Trigonal SrLaNS from first principles

SrLaNS was derived from CaLaNS (R3m) by replacing Ca by Sr.

VASP relaxed the cell in r2SCAN, with PBE PAW potentials (N, S, Sr_sv, La), a 520 eV cutoff, Gaussian smearing of 0.02 eV. That geometry also served for the hybrid HSE06 (Quantum ESPRESSO).

Computing times, on virtual CPUs of a shared Intel Xeon server
Method | k-points | One run
r2SCAN (VASP) | 9×9×9 | not given
MGGAC (VASP) | 9×9×9 | not given
HSE06 (Quantum ESPRESSO) | 5×5×5 | 19 min on 16 CPUs
r2SCANh (VASP) | 4×4×4 | not given
One run is the wall time to compute the 4-atom cell from scratch, at fixed geometry with those k-points, plus any analysis of its bands, orbitals and charges, which differs between methods. Semilocal runs correct the energies, forces and stresses of r2SCANh (VASP) for a coarse k-mesh, and a single run's time leaves them out.

The HSE06 k-mesh misses a band edge, which was reached by a step of 0.37 eV along the r2SCAN bands. The formation energy's elemental references include the S8 molecule. For the thermal conductivity, force constants were fitted to randomly displaced supercells, with k-meshes of their own, for the phonons' Boltzmann equation with three-phonon, four-phonon and isotope scattering. The crystal is perfect, ordered and at its 0 K volume, and conduction and scattering by electrons are left out. With r2SCAN or PBEsol, half of about 90 measured crystals came within a fifth and nine in ten within a factor of 2, not counting the softest and most anharmonic, for which no value is given. Where no program gave Born charges under r2SCAN, PBEsol's were used, which in eleven tests changed a value by up to 4%. A learned potential lacks long-range dipole forces, and is typically 10 to 25% from DFT.

The crystal is trigonal, R3m (No. 160, hexagonal axes), with a = 3.938 Å, c = 20.129 Å. Its sites are N 3a (0, 0, 0.2463); S 3a (0, 0, 0.7581); Sr 3a (0, 0, 0.9994); La 3a (0, 0, 0.5230).

At 0 K, r2SCAN finds no imaginary vibration at the zone centre.

Method | Band gap (eV) | Formation energy (eV/atom) | Volume per atom (Å³) | Mean lattice thermal conductivity at 300 K (W/(m K))
r2SCAN | 2.00 | −1.917 | 22.52 | 5.12
HSE06 | 2.64 | n/a | n/a | n/a

In r2SCAN the gap is direct; the valence edge is mainly N p; the conduction edge is mainly La d and Sr d. mBJ in the program VASP has no result, as it failed a test of convergence.